CaSF (C2/m)

CaSF was derived from BaSF (C2/m) by replacing Ba by Ca.

The geometry is from HSE06 (our DFT code, 420 eV cutoff) under symmetry constraints. Values from r2SCAN (our DFT code) and the hybrid HSEsol+SOC (our DFT code) follow a separate relaxation.

Computing times, on virtual CPUs of a shared AMD EPYC server
Method | k-points | One run
HSE06 (our DFT code) | 6×6×4 | 35 s on 2 CPUs
r2SCAN (our DFT code) | 6×6×4 | 29 s on 1 CPU
TPSS (Quantum ESPRESSO) | 6×6×4 | not given
HSEsol+SOC (our DFT code) | 4×4×2 | 3.5 min on 1 CPU
RPA@r2SCAN (VASP) | n/a | not given
One run is the wall time to compute the 6-atom cell from scratch, at fixed geometry with those k-points, plus any analysis of its bands, orbitals and charges, which differs between methods. Semilocal runs correct the energies, forces and stresses of HSEsol+SOC (our DFT code) for a coarse k-mesh, and a single run's time leaves them out. The RPA's time for a cell covers about twenty starts of its program, on the primitive cell and several k-meshes, which count as one run.

The cell's proportions changed by 24% as it relaxed. To within 0.02 Å, the relaxed crystal has the higher symmetry I4/mmm. In a test of crystals so near a higher symmetry, about one in twenty had stopped over 1 meV per atom short of its minimum. The formation energy's elemental references include the S8 molecule. HSEsol is HSE06's screened hybrid on PBEsol in place of PBE.

The crystal is monoclinic (C2/m). Its primitive cell in POSCAR format:
CaSF
1.0
2.7002 -2.7095 -0.224
2.7002 2.7095 -0.224
-2.0902 0 7.4946
F S Ca
2 2 2
Direct
0.7501 0.2499 0
0.2499 0.7501 0
0.4281 0.4281 0.3571
0.5719 0.5719 0.6429
0.1569 0.1569 0.8132
0.8431 0.8431 0.1868

Ca has 4 F at 2.35 and 4 S at 2.98 Å.

At 0 K, HSE06 finds no imaginary vibration at the zone centre. The RPA's numerical error is about 5 meV per atom in a crystal with a clear gap and 15 in one without, or at times three times that, so it doesn't resolve smaller differences. In RPA@r2SCAN (VASP), at the HSE06 geometry, this crystal's formation energy from the elements is −2.908 eV/atom.

Property | HSE06 | r2SCAN | HSEsol+SOC
Band gap (eV) | 3.14 | 2.28 | 3.06
Formation energy (eV/atom) | −2.753 | −2.901 | n/a
Volume per atom (Å³) | 17.85 | 17.67 | 17.22
Bulk modulus (GPa) | n/a | n/a | 68
Harmonic-mean electron mass (m_e) | n/a | 1.155 | 1.210
Shear modulus (GPa) | n/a | n/a | 24

In HSE06 the gap is direct.